Zn2Cu3NiSe8 (Imm2)

This crystal was built from Co5NiSe8 (F-43m) by replacing Co by Zn, then replacing 60% of the Zn by Cu in an ordered pattern.

The geometry is from r2SCAN (VASP, 500 eV cutoff) under symmetry constraints. Values from PBEsol (VASP) and the machine-learned potential PET-OMat-S follow a separate relaxation.

Computing times, on virtual CPUs of a shared Intel Xeon server
Method | k-points | One run
r2SCAN (VASP) | 5×5×5 | not given
r2SCAN (GPAW) | 5×5×5 | 26 min on 8 CPUs
PBEsol (VASP) | 5×5×5 | not given
TM (VASP) | 5×5×5 | not given
PET-OMat-S | n/a | under 1 s on 1 CPU
PBEsol+DMFT (w2dynamics) | 6×6×6 | not given
One run is the wall time to compute the 14-atom cell from scratch, at fixed geometry with those k-points, plus any analysis of its bands, orbitals and charges, which differs between methods. DMFT's k-points and times are for primitive cells, which can have fewer atoms, and one run covers its bands and all the iterations of its loop.

The properties listed below are for a state with no moment on Ni. The density of states is a broadened average over interpolated bands, and can be 20% or more from the value at the Fermi level itself.

The crystal is orthorhombic (Imm2). Its primitive cell in fractional coordinates:
a, b, c = 7.288, 7.266, 7.288 Å; α, β, γ = 60.1°, 60.51°, 60.1°
Cu 0.7544 0.7456 0.7544
Cu 0.377 0.3753 0.8723
Cu 0.8723 0.3753 0.377
Zn 0.3757 0.8738 0.3757
Zn 0.3757 0.3749 0.3757
Ni 0.9983 0.0017 0.9983
Se 0.6248 0.1385 0.6248
Se 0.6274 0.6143 0.1439
Se 0.6248 0.6119 0.6248
Se 0.1439 0.6143 0.6274
Se 0.1218 0.6177 0.1218
Se 0.1183 0.134 0.6137
Se 0.1218 0.1386 0.1218
Se 0.6137 0.134 0.1183

At 0 K, PET-OMat-S finds no imaginary vibration at the zone centre. Its r2SCAN energy of mixing from Zn5NiSe8 and Cu5NiSe8 in the F-43m structure is +9 meV/atom.

Formation energy (eV/atom): r2SCAN gives −0.186, PBEsol gives −0.137, PET-OMat-S gives −0.145
Volume per atom (Å³): r2SCAN gives 19.60, PBEsol gives 19.09, PET-OMat-S gives 19.95
Bulk modulus (GPa): PET-OMat-S gives 75
Density of states within 0.4 eV of E_F (states/eV per atom): r2SCAN gives 0.73, PBEsol gives 0.72

It has no band gap in r2SCAN. Dynamical mean-field theory (PBEsol+DMFT in w2dynamics; U = 9.4 eV and J = 0.98 eV on Cu d; U = 8.5 eV and J = 0.93 eV on Ni d; a static U of 3 eV on Se p) describes the paramagnet at 600 K. Such results depend on U and J, and some true Mott insulators stay metals. The paramagnet is a Fermi liquid. It has a mass enhancement of 1.1 and no large unscreened d moment.